Crystal record: BaSrCu2Si4 (C2/m)

This crystal was derived from BaCuSn2 (Cmcm) by replacing Sn by Si, then making a 2 + 2 superlattice of Ba and Sr (001) planes.

Method
r2SCAN: meta-GGA DFT (our DFT code), gave the structure
HSE06: hybrid DFT (our DFT code), relaxed for itself
PBEsol: plane-wave DFT (our DFT code), relaxed for itself

Computing times, on virtual CPUs of a shared AMD EPYC server
Method | k-points | One run
r2SCAN (our DFT code) | 7×4×7 | 97 s on 2 CPUs
r2SCAN (GPAW) | 7×4×7 | not given
PBEsol (our DFT code) | 7×4×7 | 1.9 min on 1 CPU
r2SCAN+D4 (our DFT code) | 7×4×7 | 58 s on 2 CPUs
HSE06 (our DFT code) | 7×4×7 | 73 s on 12 CPUs
One run is the wall time to compute the 16-atom cell from scratch, at fixed geometry with those k-points, plus any analysis of its bands, orbitals and charges, which differs between methods.

HSE06 tends to make a metal's bands too wide and its moments too large, so a GGA is often nearer to measurement. The density of states is a broadened average over interpolated bands, and can be 20% or more from the value at the Fermi level itself.

Structure
The crystal is monoclinic (C2/m). Its primitive cell in extended XYZ format, in Å:
16
Lattice="-1.1186 4.3424 0 0.0017 0.0004 8.178 8.0116 4.3791 0.0019" pbc="T T T"
Cu 2.462 2.949 1.063
Cu 2.543 2.97 5.075
Cu 4.432 5.772 3.028
Cu 4.353 5.752 7.194
Si 0.071 2.334 1.051
Si 0.099 2.341 5.073
Si 6.823 6.388 3.04
Si 6.797 6.381 7.195
Si 3.152 5.443 1.06
Si 3.175 5.448 5.067
Si 3.741 3.279 3.03
Si 3.721 3.274 7.202
Sr 6.168 3.904 1.012
Sr 0.726 4.817 3.079
Ba 6.173 3.905 5.126
Ba 0.723 4.817 7.142

Stability
At 0 K, the machine-learned potential MACE-MPA-0 finds it unstable, with imaginary vibration at the zone centre (down to 77i cm⁻¹).

Properties
Formation energy (eV/atom): r2SCAN gives −0.323, HSE06 gives −0.275, PBEsol gives −0.364
Volume per atom (Å³): r2SCAN gives 20.29, HSE06 gives 20.33, PBEsol gives 19.58
Density of states within 0.4 eV of E_F (states/eV per atom): r2SCAN gives 0.36, HSE06 gives 0.30, PBEsol gives 0.39

It has no band gap in r2SCAN. It has none in HSE06 either.